Crystal record: LaLuGeN2O2 (P3m1)

LaLuGeN2O2 was derived from LaYCN2O2 (P3m1) by replacing C by Ge, then replacing Y by Lu.

r2SCAN: meta-GGA DFT (VASP), gave the structure
HSE06: hybrid DFT (VASP), relaxed for itself
PBEsol: plane-wave DFT (VASP), relaxed for itself
MACE-MPA-0: machine-learned potential, relaxed for itself

Computing times, on virtual CPUs of a shared Intel Xeon server
Method | k-points | One run
r2SCAN (VASP) | 7×7×3 | not given
PBEsol (VASP) | 7×7×3 | not given
rSCAN (GPAW) | 7×7×3 | 34 min on 2 CPUs
MS-PBEl (VASP) | 7×7×3 | not given
DD-RSH-CAM (VASP) | 4×4×2 | not given
HSE06 (VASP) | 4×4×2 | not given
MACE-MPA-0 | n/a | under 1 s on 1 CPU
One run is the wall time to compute the 7-atom cell from scratch, at fixed geometry with those k-points, plus any analysis of its bands, orbitals and charges, which differs between methods. One run of DD-RSH-CAM (VASP) leaves out the run for its permittivity. Semilocal runs correct the energies, forces and stresses of HSE06 (VASP) for a coarse k-mesh, and a single run's time leaves them out.

The HSE06 k-mesh is coarse, which can put its gap about 0.05 eV off.

The crystal is trigonal (P3m1). Its primitive cell in fractional coordinates:
a, b, c = 3.828, 3.828, 9.143 Å; α, β, γ = 90°, 90°, 120°
Ge 0.6667 0.3333 0.6718
N 0.6667 0.3333 0.4875
N 0.6667 0.3333 0.8562
O 0 0 0.2871
O 0.3333 0.6667 0.102
Lu 0.3333 0.6667 0.344
La 0 0 0.0195

La has 3 N at 2.67 and 4 O at 2.33 to 2.45 Å; Lu has 3 N at 2.57 and 4 O at 2.21 to 2.27 Å.

Property | r2SCAN | HSE06 | PBEsol | MACE-MPA-0
Band gap (eV) | 1.82 | 2.63 | 1.39 | n/a
Formation energy (eV/atom) | −1.938 | −1.790 | −1.793 | −1.860
Volume per atom (Å³) | 16.57 | 16.60 | 16.20 | 16.59
Harmonic-mean electron mass (m_e) | 0.549 | 0.540 | 0.481 | n/a
Harmonic-mean hole mass (m_e) | 1.65 | 1.78 | n/a | n/a
Highest TO phonon at Γ (cm⁻¹) | n/a | n/a | 977 | 951

In r2SCAN the gap is indirect; the valence edge is mainly O p and N p.

At 0 K, r2SCAN finds it unstable against strain.